Relaxed structures: GaAl3BAs5

Films of GaAl3BAs5 with (100) faces were cut to different thicknesses. Each has the bulk's composition, and bare surfaces. Indices refer to the conventional cell of the ordered crystal (Imm2). On the tetragonal axes of the simpler crystal in which B and Ga aren't told apart, (100) is of the type {100}. The in-plane lattice was held at the bulk's, and all atoms relaxed.

The (100) surface of GaAl3BAs5 (Imm2), 3.9 Å film, relaxed in PBEsol (VASP):
20
Lattice="28.0153 0 0 0 3.864 0 0 0 14.9317" pbc="T T F"
As 21.177 0 5.462
As 26.221 0 5.837
Al 20.024 1.932 6.307
As 9.482 0 6.396
As 15.109 0 6.671
Al 25.303 1.932 6.958
B 17.045 0 7.148
Al 0.125 0 7.26
Ga 22.646 0 7.346
As 3.956 0 7.42
As 17.964 1.932 7.512
Ga 8.638 1.932 7.586
Al 14.133 1.932 7.672
B 3.037 1.932 7.783
Al 11.296 0 7.974
As 1.101 1.932 8.26
As 23.49 1.932 8.536
Al 6.016 0 8.624
As 12.214 1.932 9.094
As 7.17 1.932 9.47

The (100) surface of GaAl3BAs5 (Imm2), 5.8 Å film, relaxed in PBEsol (VASP):
30
Lattice="28.0153 0 0 0 3.864 0 0 0 16.8634" pbc="T T F"
As 9.809 0 6.201
As 20.999 0 6.181
As 26.788 0 6.179
As 3.769 0 6.332
As 15.792 0 6.467
Al 19.708 1.932 6.816
Ga 8.545 1.932 6.874
Al 14.411 1.932 6.899
Al 25.516 1.932 6.853
B 2.946 1.932 7.04
Al 5.097 0 8.432
Al 10.94 0 8.432
B 16.652 0 8.432
Ga 22.083 0 8.432
Al 27.845 0 8.432
As 1.447 1.932 8.432
As 6.653 1.932 8.432
As 12.487 1.932 8.432
As 17.839 1.932 8.432
As 23.635 1.932 8.432
B 2.946 1.932 9.824
Ga 8.545 1.932 9.989
Al 14.411 1.932 9.964
Al 19.708 1.932 10.047
Al 25.516 1.932 10.01
As 15.792 0 10.397
As 3.769 0 10.532
As 9.809 0 10.662
As 20.999 0 10.683
As 26.788 0 10.685

The (100) surface of GaAl3BAs5 (Imm2), 7.7 Å film, relaxed in PBEsol (VASP):
40
Lattice="28.0153 0 0 0 3.864 0 0 0 18.7951" pbc="T T F"
As 9.607 0 5.932
As 21.16 0 6.152
As 15.844 0 6.263
As 26.946 0 6.508
As 3.573 0 6.592
Ga 8.466 1.932 6.792
Al 14.52 1.932 6.809
Al 19.897 1.932 6.841
Al 25.71 1.932 7.246
B 2.833 1.932 7.383
Al 10.968 0 7.987
B 16.788 0 8.15
As 12.469 1.932 8.081
As 17.922 1.932 8.252
Al 5.23 0 8.426
Ga 22.257 0 8.35
As 6.721 1.932 8.456
As 23.728 1.932 8.648
Al 28.005 0 8.724
As 1.516 1.932 8.938
As 15.524 0 9.857
As 9.72 0 10.148
Al 13.997 1.932 10.071
As 20.729 0 10.339
Ga 8.249 1.932 10.445
Al 19.238 1.932 10.369
As 3.915 0 10.543
B 2.78 1.932 10.645
As 26.477 0 10.714
Al 24.976 1.932 10.808
B 16.84 0 11.413
Al 11.702 0 11.549
Al 0.513 0 11.986
Al 5.889 0 11.954
Ga 22.474 0 12.003
As 17.58 1.932 12.203
As 12.939 1.932 12.287
As 1.836 1.932 12.532
As 7.152 1.932 12.643
As 23.615 1.932 12.863
